Relaxed structures: Sr3RhIn3Sn2

Films of Sr3RhIn3Sn2 with (10-10) faces were cut to different thicknesses. Each has the bulk's composition, and bare surfaces. Indices refer to the conventional cell of the ordered crystal (P-62m). The in-plane lattice was held at the bulk's, and all atoms relaxed.

Sr3RhIn3Sn2 (P-62m), relaxed in PBEsol:
{"group": "P-62m", "cell": {"a": 7.695, "c": 4.684}, "sites": [["In", "3g", 0, 0.2279, 0.5], ["Rh", "1a", 0, 0, 0], ["Sn", "2d", "1/3", "2/3", 0.5], ["Sr", "3f", 0, 0.5989, 0]]}

The (10-10) surface of Sr3RhIn3Sn2 (P-62m), 6.7 Å film, relaxed in r2SCAN:
9
Lattice="7.7762 0 0 0 4.7512 0 0 0 18.3515" pbc="T T F"
Sr 5.302 0 6.498
Sn 0.026 2.376 6.734
In 2.996 2.376 7.687
Sr 0.825 0 9.176
Rh 3.929 0 9.176
In 5.814 2.376 9.176
In 2.996 2.376 10.665
Sn 0.026 2.376 11.618
Sr 5.302 0 11.854

The (10-10) surface of Sr3RhIn3Sn2 (P-62m), 6.7 Å film, relaxed in PBEsol:
9
Lattice="7.6953 0 0 0 4.6833 0 0 0 18.3515" pbc="T T F"
Sr 5.247 0 6.531
Sn 0.044 2.342 6.724
In 2.952 2.342 7.696
Sr 0.787 0 9.176
Rh 3.902 0 9.176
In 5.758 2.342 9.176
In 2.952 2.342 10.655
Sn 0.044 2.342 11.627
Sr 5.247 0 11.82

The (10-10) surface of Sr3RhIn3Sn2 (P-62m), 13.3 Å film, relaxed in r2SCAN:
18
Lattice="7.7762 0 0 0 4.7512 0 0 0 25.0157" pbc="T T F"
Sr 5.313 0 6.495
Sn 7.738 2.376 6.82
In 2.979 2.376 7.741
Sr 0.809 0 9.104
In 5.735 2.376 9.098
Rh 3.896 0 9.199
In 3.049 2.376 10.72
Sn 0.009 2.376 11.403
Sr 5.465 0 11.827
Sr 1.577 0 13.189
Sn 3.897 2.376 13.613
In 6.937 2.376 14.296
Rh 0.008 0 15.816
Sr 4.697 0 15.912
In 1.847 2.376 15.918
In 6.867 2.376 17.275
Sn 3.85 2.376 18.196
Sr 1.425 0 18.521

The (10-10) surface of Sr3RhIn3Sn2 (P-62m), 13.3 Å film, relaxed in PBEsol:
18
Lattice="7.6953 0 0 0 4.6833 0 0 0 25.0157" pbc="T T F"
Sr 5.244 0 6.557
Sn 7.675 2.342 6.838
In 2.928 2.342 7.787
Sr 0.782 0 9.134
In 5.674 2.342 9.13
Rh 3.866 0 9.227
In 3.019 2.342 10.742
Sn 0.02 2.342 11.41
Sr 5.421 0 11.842
Sr 1.573 0 13.173
Sn 3.868 2.342 13.606
In 6.867 2.342 14.273
Rh 0.018 0 15.789
Sr 4.63 0 15.881
In 1.827 2.342 15.886
In 6.776 2.342 17.229
Sn 3.827 2.342 18.178
Sr 1.397 0 18.458

The (10-10) surface of Sr3RhIn3Sn2 (P-62m), 20.0 Å film, relaxed in r2SCAN:
27
Lattice="7.7762 0 0 0 4.7512 0 0 0 31.6799" pbc="T T F"
Sr 5.319 0 6.478
Sn 7.748 2.376 6.813
In 2.978 2.376 7.705
Sr 0.801 0 9.091
In 5.726 2.376 9.083
Rh 3.896 0 9.199
In 3.026 2.376 10.691
Sn 0.001 2.376 11.402
Sr 5.462 0 11.805
Sr 1.56 0 13.168
Sn 3.903 2.376 13.596
In 6.892 2.376 14.326
Rh 0.035 0 15.84
Sr 4.656 0 15.84
In 1.776 2.376 15.84
In 6.892 2.376 17.354
Sn 3.903 2.376 18.084
Sr 1.56 0 18.512
Sr 5.462 0 19.875
Sn 0.001 2.376 20.278
In 3.026 2.376 20.989
Rh 3.896 0 22.481
Sr 0.801 0 22.589
In 5.726 2.376 22.597
In 2.978 2.376 23.975
Sn 7.748 2.376 24.866
Sr 5.319 0 25.202

The (10-10) surface of Sr3RhIn3Sn2 (P-62m), 20.0 Å film, relaxed in PBEsol:
27
Lattice="7.6953 0 0 0 4.6833 0 0 0 31.6799" pbc="T T F"
Sr 5.249 0 6.565
Sn 7.683 2.342 6.858
In 2.935 2.342 7.776
Sr 0.778 0 9.145
In 5.669 2.342 9.142
Rh 3.864 0 9.252
In 2.995 2.342 10.742
Sn 0.007 2.342 11.429
Sr 5.415 0 11.851
Sr 1.548 0 13.181
Sn 3.862 2.342 13.619
In 6.823 2.342 14.325
Rh 0.019 0 15.84
Sr 4.611 0 15.84
In 1.756 2.342 15.84
In 6.823 2.342 17.355
Sn 3.862 2.342 18.061
Sr 1.548 0 18.499
Sr 5.415 0 19.828
Sn 0.007 2.342 20.25
In 2.995 2.342 20.938
Rh 3.864 0 22.428
Sr 0.778 0 22.535
In 5.669 2.342 22.538
In 2.935 2.342 23.903
Sn 7.683 2.342 24.822
Sr 5.249 0 25.115
